Mg2RuCu (Fm-3m)

This crystal was modelled from Mg2RhCu (Fm-3m) by replacing Rh by Ru.

Method
Structure relaxed by r2SCAN in our DFT code. Also run on that structure: RPA@r2SCAN (VASP). Relaxed separately: the hybrid HSE06 (our DFT code) and PBEsol (Quantum ESPRESSO).

Computing times, on virtual CPUs of a shared AMD EPYC server
Method | k-points | One run
r2SCAN (our DFT code) | 10×10×10 | 19 s on 1 CPU
r2SCAN (VASP) | 10×10×10 | not given
PBEsol (Quantum ESPRESSO) | 10×10×10 | not given
r2SCAN (our DFT code, second run) | 10×10×10 | 14 s on 1 CPU
OFR2 (VASP) | 10×10×10 | not given
HSE06 (our DFT code) | 8×8×8 | 38 s on 2 CPUs
RPA@r2SCAN (VASP) | n/a | not given
One run is the wall time to compute the 4-atom cell from scratch, at fixed geometry with those k-points, plus any analysis of its bands, orbitals and charges, which differs between methods. The RPA's time for a cell covers about twenty starts of its program, on the primitive cell and several k-meshes, which count as one run.

The RPA's numerical error is about 5 meV per atom in a crystal with a clear gap and 15 in one without, or at times three times that, so it doesn't resolve smaller differences. The Fermi velocity is from interpolated bands, which at times puts it 10 to 20% too low. HSE06 tends to make a metal's bands too wide and its moments too large, so a GGA is often nearer to measurement. The density of states is a broadened average over interpolated bands, and can be 20% or more from the value at the Fermi level itself.

Properties
Property | Method and value
Formation energy (eV/atom) | r2SCAN gives 0.034, HSE06 gives −0.011, PBEsol gives 0.082, RPA@r2SCAN gives 0.040
Volume per atom (Å³) | r2SCAN gives 14.73, HSE06 gives 14.81, PBEsol gives 14.58
Bulk modulus (GPa) | HSE06 gives 102
Density of states at E_F (states/eV per atom) | r2SCAN gives 0.36, HSE06 gives 0.27, PBEsol gives 0.38
Shear modulus (GPa) | HSE06 gives 54
Debye temperature from elasticity (K) | HSE06 gives 404
Highest phonon at Γ (cm⁻¹) | HSE06 gives 311
Mean Fermi velocity (10⁵ m/s) | r2SCAN gives 6.1, HSE06 gives 7.7, PBEsol gives 5.8

It has no band gap in r2SCAN, and the states at the Fermi level are mainly Ru d. It has none in HSE06 either. The machine-learned potential MACE-MPA-0 disagrees on the shear modulus, giving 37 GPa.

Stability
At 0 K, HSE06 finds no imaginary vibration at the zone centre. In r2SCAN it is unstable against its elements.

Structure
The crystal is cubic (Fm-3m). Its primitive cell in fractional coordinates:
a, b, c = 4.367, 4.367, 4.367 Å; α, β, γ = 60°, 60°, 60°
Mg 0.25 0.25 0.25
Mg 0.75 0.75 0.75
Cu 0.5 0.5 0.5
Ru 0 0 0